Pd7Cu3 (C2)

Pd7Cu3 was modelled from Au7Cu3 (C2; itself made from Au by substitution) by replacing Au by Pd.

PBE: plane-wave DFT (GPAW), gave the structure
PET-OMat-S: machine-learned potential, relaxed for itself

Computing times, on virtual CPUs of a shared server
Method | k-points | One run
PBE (GPAW) | 8×8×5 | 3.5 min on 8 CPUs
PET-OMat-S | n/a | under 1 s on 1 CPU
One run is the wall time to compute the 10-atom cell from scratch, at fixed geometry with those k-points, plus any analysis of its bands, orbitals and charges, which differs between methods.

The density of states is a broadened average over interpolated bands, and can be 20% or more from the value at the Fermi level itself.

data_Pd7Cu3
_symmetry_space_group_name_H-M 'C2'
_symmetry_Int_Tables_number 5
_cell_length_a 9.387
_cell_length_b 4.742
_cell_length_c 7.054
_cell_angle_alpha 90
_cell_angle_beta 112.33
_cell_angle_gamma 90
loop_
_atom_site_label
_atom_site_fract_x
_atom_site_fract_y
_atom_site_fract_z
Cu1 0 0.3725 0
Cu2 0.0997 0.8639 0.1964
Pd1 0.3054 0.5368 0.0952
Pd2 0.4015 0.0329 0.2967
Pd3 0.1982 0.3654 0.3913
Pd4 0 0.0297 0.5

Method | Formation energy (eV/atom) | Volume per atom (Å³) | Bulk modulus (GPa) | Density of states at E_F (states/eV per atom)
PBE | −0.037 | 14.52 | n/a | 1.28
PET-OMat-S | −0.054 | 14.42 | 154 | n/a

It has no band gap in PBE, and the states at the Fermi level are mainly Pd d.

At 0 K, PET-OMat-S finds no imaginary vibration in a supercell of 80 atoms.